Computed properties of PtAu3Ag (P1)

PtAu3Ag was derived from Au4Ag (C2/m; itself made from Au by substitution) by replacing 25% of the Au by Pt in an ordered pattern.

PBEsol: plane-wave DFT (VASP), gave the structure
PET-OMat-S: machine-learned potential, relaxed for itself

Computing times, on virtual CPUs of a shared server
Method | k-points | One run
PBEsol (VASP) | 9×8×7 | 2.8 min on 8 CPUs
PET-OMat-S | n/a | under 1 s on 1 CPU
One run is the wall time to compute the 10-atom cell from scratch, at fixed geometry with those k-points, plus any analysis of its bands, orbitals and charges, which differs between methods.

The density of states is a broadened average over interpolated bands, and can be 20% or more from the value at the Fermi level itself.

The crystal is triclinic (P1). Its primitive cell in JSON:
{"lattice_angstrom": [[1.4269, 2.3271, -4.1255], [5.6971, 0.0033, -0.0016], [-1.4258, -4.6746, -4.1182]], "species": ["Ag", "Ag", "Au", "Au", "Au", "Au", "Au", "Au", "Pt", "Pt"], "fractional": [[0.9979, 0.0002, 0.0021], [0.998, 0.5008, 0.0024], [0.5998, 0.3002, 0.7994], [0.1993, 0.1003, 0.5998], [0.1981, 0.6002, 0.6001], [0.8019, 0.8996, 0.4015], [0.4083, 0.6976, 0.1948], [0.4012, 0.1992, 0.1963], [0.5967, 0.799, 0.7966], [0.7988, 0.4029, 0.407]]}

At 0 K, PET-OMat-S finds no imaginary vibration in a supercell of 80 atoms. Its PBEsol energy of mixing from Au4Ag and Pt4Ag in the C2/m structure is +9 meV/atom.

Property | PBEsol | PET-OMat-S
Formation energy (eV/atom) | −0.009 | −0.023
Volume per atom (Å³) | 16.44 | 17.34
Bulk modulus (GPa) | n/a | 142
Density of states within 0.4 eV of E_F (states/eV per atom) | 0.35 | n/a

It has no band gap in PBEsol, and the states at the Fermi level are mainly Pt d and Au d.